Relaxed structures: TaNbC2

Hydrostatic pressure was applied to TaNbC2. The atoms and the lattice relaxed at each pressure.

TaNbC2 (P4/mmm), at 2.5 GPa, relaxed in r2SCAN (VASP):
{"group": "P4/mmm", "cell": {"a": 3.156, "c": 4.463}, "sites": [["C", "1b", 0, 0, 0.5], ["C", "1c", 0.5, 0.5, 0], ["Nb", "1a", 0, 0, 0], ["Ta", "1d", 0.5, 0.5, 0.5]]}

TaNbC2 (P4/mmm), at 2.5 GPa, relaxed in PBEsol (VASP):
{"group": "P4/mmm", "cell": {"a": 3.136, "c": 4.434}, "sites": [["C", "1b", 0, 0, 0.5], ["C", "1c", 0.5, 0.5, 0], ["Nb", "1a", 0, 0, 0], ["Ta", "1d", 0.5, 0.5, 0.5]]}

TaNbC2 (P4/mmm), at 5 GPa, relaxed in r2SCAN (VASP):
{"group": "P4/mmm", "cell": {"a": 3.148, "c": 4.451}, "sites": [["C", "1b", 0, 0, 0.5], ["C", "1c", 0.5, 0.5, 0], ["Nb", "1a", 0, 0, 0], ["Ta", "1d", 0.5, 0.5, 0.5]]}

TaNbC2 (P4/mmm), at 5 GPa, relaxed in PBEsol (VASP):
{"group": "P4/mmm", "cell": {"a": 3.129, "c": 4.423}, "sites": [["C", "1b", 0, 0, 0.5], ["C", "1c", 0.5, 0.5, 0], ["Nb", "1a", 0, 0, 0], ["Ta", "1d", 0.5, 0.5, 0.5]]}

TaNbC2 (P4/mmm), at 10 GPa, relaxed in r2SCAN (VASP):
{"group": "P4/mmm", "cell": {"a": 3.134, "c": 4.431}, "sites": [["C", "1b", 0, 0, 0.5], ["C", "1c", 0.5, 0.5, 0], ["Nb", "1a", 0, 0, 0], ["Ta", "1d", 0.5, 0.5, 0.5]]}

TaNbC2 (P4/mmm), at 10 GPa, relaxed in PBEsol (VASP):
{"group": "P4/mmm", "cell": {"a": 3.114, "c": 4.403}, "sites": [["C", "1b", 0, 0, 0.5], ["C", "1c", 0.5, 0.5, 0], ["Nb", "1a", 0, 0, 0], ["Ta", "1d", 0.5, 0.5, 0.5]]}
